Tetragonal Nb2VO6 from first principles

The starting structure is that of Ta2CrO6 (P42/mnm), with Cr replaced by V, and Ta replaced by Nb.

Method
VASP relaxed the atoms and the lattice in PBE+U, with PBE PAW potentials (O, V_pv, Nb_pv), a 520 eV cutoff, Gaussian smearing of 0.05 eV, U = 3.25 eV on V d and 5×5×3 k-points along the computed cell's own vectors. r2SCAN was run once at that geometry, with no U, from the same starting spins. The spins are collinear and spin–orbit coupling is left out, so no moment has an orbital part. An atom's moment is the part within a sphere round it, so the atoms' moments needn't add up to the cell's. In a test, such moments on V to Ni lay typically 0.2 to 0.4 μB from measured ordered moments. In a test, a search of spin orders like the one below ended with antiparallel spins for three in four known antiferromagnets, and with parallel ones for seven in eight ferromagnets.

Computing times, on virtual CPUs of a shared server
Method | k-points | Work | Runs | Total CPU time
PBE+U (VASP) | 5×5×3 | 1 cell of 18 atoms, relaxed | 4 | 31 min
r2SCAN (VASP) | 5×5×3 | 1 cell of 18 atoms, fixed geometry | 1 | 19 min
A total includes any relaxation, mostly from another method's geometry, and further runs for band edges, spin states, other properties or references, whose cells and meshes can differ.

The PBE+U formation energy is against the pure elements, each relaxed by the same method but with no U on V. It includes the fitted corrections of Wang et al. (2021) that the Materials Project uses: −0.687 eV for each O and −1.700 eV for each V. In a test on known compounds, such values lay typically 0.05 eV per atom from measured enthalpies, and over 0.18 in one case of ten. It doesn't show whether the crystal is stable against other compounds.

Structure
The crystal is tetragonal (P42/mnm). Its 18-atom cell in POSCAR format:
Nb2VO6
1.0
4.8647 0 0
0 4.8647 0
0 0 9.2266
O V Nb
12 2 4
Direct
0.3117 0.3117 0.5
0.1883 0.8117 0
0.8117 0.1883 0
0.6883 0.6883 0.5
0.2961 0.2961 0.8246
0.2039 0.7961 0.3246
0.7961 0.2039 0.3246
0.7961 0.2039 0.6754
0.2039 0.7961 0.6754
0.7039 0.7039 0.8246
0.2961 0.2961 0.1754
0.7039 0.7039 0.1754
0.5 0.5 0
0 0 0.5
0.5 0.5 0.6699
0 0 0.1699
0.5 0.5 0.3301
0 0 0.8301

Spin moments in μB, in the same order of atoms:
PBE+U: 0.02 −0.02 −0.02 0.02 −0.01 0.01 0.01 0.01 0.01 −0.01 −0.01 −0.01 2.50 −2.50 −0.02 0.02 −0.02 0.02
r2SCAN: 0.02 −0.02 −0.02 0.02 −0.01 0.01 0.01 0.01 0.01 −0.01 −0.01 −0.01 2.35 −2.35 −0.03 0.03 −0.03 0.03

Results
Property | Method and value
Net spin moment of the 18-atom cell | PBE+U gives 0.00 μB, r2SCAN gives 0.00 μB
Formation energy | PBE+U gives −2.875 eV/atom
Volume | PBE+U gives 12.13 Å³ per atom

In PBE+U the state given has antiparallel spins that cancel, and a gap at the computed k-points. Its spins started with sizes of 3 μB on V. The crystal was first relaxed from a start with parallel spins, and one other pattern of signs was then tried at that geometry. That lay 4 meV per atom of V below the first state, so it was relaxed in its turn and is the one given. The first had parallel spins, with a net moment of 6.00 μB for this cell. So small a difference leaves the true order open. The relaxation kept the symmetry of the atoms and their starting spins. Any distortions of under 0.02 Å were then averaged out.